Relaxed structures: MgZnTe2

In MgZnTe2, one Te atom in 18 (next to 3 Mg and 1 Zn) was replaced by N, P or Cl. All runs used one cell of 36 atoms, in which the atoms and the lattice relaxed.

N substituting for Te (next to 3 Mg and 1 Zn) in MgZnTe2 (P3m1), 1 in 18, relaxed in PBEsol (VASP):
{"group": "R3m", "cell": {"a": 13.007, "c": 21.458}, "sites": [["Mg", "9b", 0.1699, 0.0849, 0.2646], ["Mg", "9b", 0.2212, 0.4423, 0.278], ["Mg", "9b", 0.222, 0.444, 0.6171], ["N", "3a", 0, 0, 0.2355], ["Te", "3a", 0, 0, 0.5638], ["Te", "3a", 0, 0, 0.9003], ["Te", "9b", 0.2127, 0.1063, 0.0802], ["Te", "9b", 0.22, 0.11, 0.3991], ["Te", "9b", 0.2219, 0.4438, 0.4073], ["Te", "18c", 0.0095, 0.3376, 0.9007], ["Zn", "3a", 0, 0, 0.1454], ["Zn", "3a", 0, 0, 0.4424], ["Zn", "3a", 0, 0, 0.7791], ["Zn", "18c", 0.0036, 0.3348, 0.1119]]}

P substituting for Te (next to 3 Mg and 1 Zn) in MgZnTe2 (P3m1), 1 in 18, relaxed in PBEsol (VASP):
{"group": "R3m", "cell": {"a": 13.101, "c": 21.844}, "sites": [["Mg", "9b", 0.2011, 0.1006, 0.2753], ["Mg", "9b", 0.2216, 0.1108, 0.948], ["Mg", "9b", 0.2216, 0.4432, 0.2789], ["P", "3a", 0, 0, 0.2325], ["Te", "3a", 0, 0, 0.5649], ["Te", "3a", 0, 0, 0.8983], ["Te", "9b", 0.2181, 0.1091, 0.0755], ["Te", "9b", 0.2218, 0.1109, 0.4047], ["Te", "9b", 0.222, 0.444, 0.4068], ["Te", "18c", 0.0032, 0.3342, 0.899], ["Zn", "3a", 0, 0, 0.1279], ["Zn", "3a", 0, 0, 0.4447], ["Zn", "3a", 0, 0, 0.7782], ["Zn", "18c", 0.0002, 0.3346, 0.7789]]}

Cl substituting for Te (next to 3 Mg and 1 Zn) in MgZnTe2 (P3m1), 1 in 18, relaxed in PBEsol (VASP):
{"group": "R3m", "cell": {"a": 13.193, "c": 21.973}, "sites": [["Cl", "3a", 0, 0, 0.2508], ["Mg", "9b", 0.2137, 0.1069, 0.2805], ["Mg", "9b", 0.2197, 0.4395, 0.6119], ["Mg", "9b", 0.2215, 0.1108, 0.6157], ["Te", "3a", 0, 0, 0.5672], ["Te", "3a", 0, 0, 0.9028], ["Te", "9b", 0.2191, 0.4382, 0.7394], ["Te", "9b", 0.2196, 0.1098, 0.4069], ["Te", "9b", 0.2212, 0.1106, 0.7427], ["Te", "18c", 0.0014, 0.3288, 0.2325], ["Zn", "3a", 0, 0, 0.0747], ["Zn", "3a", 0, 0, 0.4473], ["Zn", "3a", 0, 0, 0.782], ["Zn", "18c", 0.0002, 0.3309, 0.4451]]}
